Computed properties of Zr4CO (P2/m)

The starting structure is a calculated one from the Alexandria database (agm003750687).

Method
Structure relaxed by PBEsol in our DFT code. Relaxed separately: the hybrid HSE06 (our DFT code), the machine-learned potential MACE-MPA-0 and r2SCAN (our DFT code).

Computing times, on virtual CPUs of a shared AMD EPYC server
Method | k-points | One run
PBEsol (our DFT code) | 7×11×6 | 34 s on 1 CPU
r2SCAN (our DFT code) | 7×11×6 | 49 s on 1 CPU
MS0 (VASP) | 7×11×6 | not given
HSEsol (our DFT code) | 6×9×5 | 84 s on 2 CPUs
HSE06 (our DFT code) | 6×9×5 | 1.7 min on 2 CPUs
MACE-MPA-0 | n/a | under 1 s on 1 CPU
One run is the wall time to compute the 6-atom cell from scratch, at fixed geometry with those k-points, plus any analysis of its bands, orbitals and charges, which differs between methods.

The formation energy's elemental references include diamond-cubic C. HSE06 tends to make a metal's bands too wide and its moments too large, so a GGA is often nearer to measurement. The density of states is a broadened average over interpolated bands, and can be 20% or more from the value at the Fermi level itself.

Structure
The crystal is monoclinic (P2/m). Its primitive cell in POSCAR format:
Zr4CO
1.0
5.2485 0 -0.0556
0 3.2951 0
-0.1072 0 5.6246
C O Zr
1 1 4
Direct
0 0 0
0 0.5 0.5
0.2429 0 0.6783
0.7571 0 0.3217
0.2474 0.5 0.17
0.7526 0.5 0.83

Properties
Property | PBEsol | HSE06 | MACE-MPA-0 | r2SCAN
Formation energy (eV/atom) | −1.258 | −1.289 | −1.247 | −1.337
Volume per atom (Å³) | 16.21 | 16.51 | 16.45 | 16.68
Bulk modulus (GPa) | 146 | 151 | 142 | 146
Density of states at E_F (states/eV per atom) | 0.94 | 0.59 | n/a | 0.85
Shear modulus (GPa) | 47 | 76 | 66 | 54
Debye temperature from elasticity (K) | 349 | 443 | 412 | 376
Highest phonon at Γ (cm⁻¹) | 588 | 597 | 495 | 562

It has no band gap in PBEsol, and the states at the Fermi level are mainly Zr d. It has none in HSEsol or HSE06 either.

Stability
At 0 K, PBEsol finds no imaginary vibration at the zone centre.